Computed properties of V2CN (P-6m2)

V2CN was built from Mo2CN (P-6m2; itself made from MoN by substitution) by replacing Mo by V.

The geometry is from PBE (VASP, 520 eV cutoff) under symmetry constraints. Values from the machine-learned potential PET-OMat-S follow a separate relaxation.

Computing times, on virtual CPUs of a shared server
Method | k-points | One run
PBE (VASP) | 16×16×7 | 86 s on 1 CPU
SCAN (VASP) | 16×16×7 | 6.5 min on 1 CPU
PET-OMat-S | n/a | under 1 s on 1 CPU
One run is the wall time to compute the 4-atom cell from scratch, at fixed geometry with those k-points, plus any analysis of its bands, orbitals and charges, which differs between methods.

The density of states is a broadened average over interpolated bands, and can be 20% or more from the value at the Fermi level itself. The formation energy's elemental references include diamond-cubic C. The Fermi velocity is from interpolated bands, which at times puts it 10 to 20% too low.

data_V2CN
_symmetry_space_group_name_H-M 'P-6m2'
_symmetry_Int_Tables_number 187
_cell_length_a 2.825
_cell_length_b 2.825
_cell_length_c 5.235
_cell_angle_alpha 90
_cell_angle_beta 90
_cell_angle_gamma 120
loop_
_atom_site_label
_atom_site_fract_x
_atom_site_fract_y
_atom_site_fract_z
C1 0.6667 0.3333 0
N1 0.3333 0.6667 0.5
V1 0 0 0.2507

Property | PBE | PET-OMat-S
Formation energy (eV/atom) | −0.664 | −0.690
Volume per atom (Å³) | 9.04 | 9.04
Bulk modulus (GPa) | n/a | 292
Density of states at E_F (states/eV per atom) | 0.77 | n/a
Mean Fermi velocity (10⁵ m/s) | 2.7 | n/a

It has no band gap in PBE, and the states at the Fermi level are mainly V d.

A sample of this composition has been made, with a cell that fits Fm-3m (Roldán et al., 2014).

At 0 K, PET-OMat-S finds no imaginary vibration in a supercell of 32 atoms.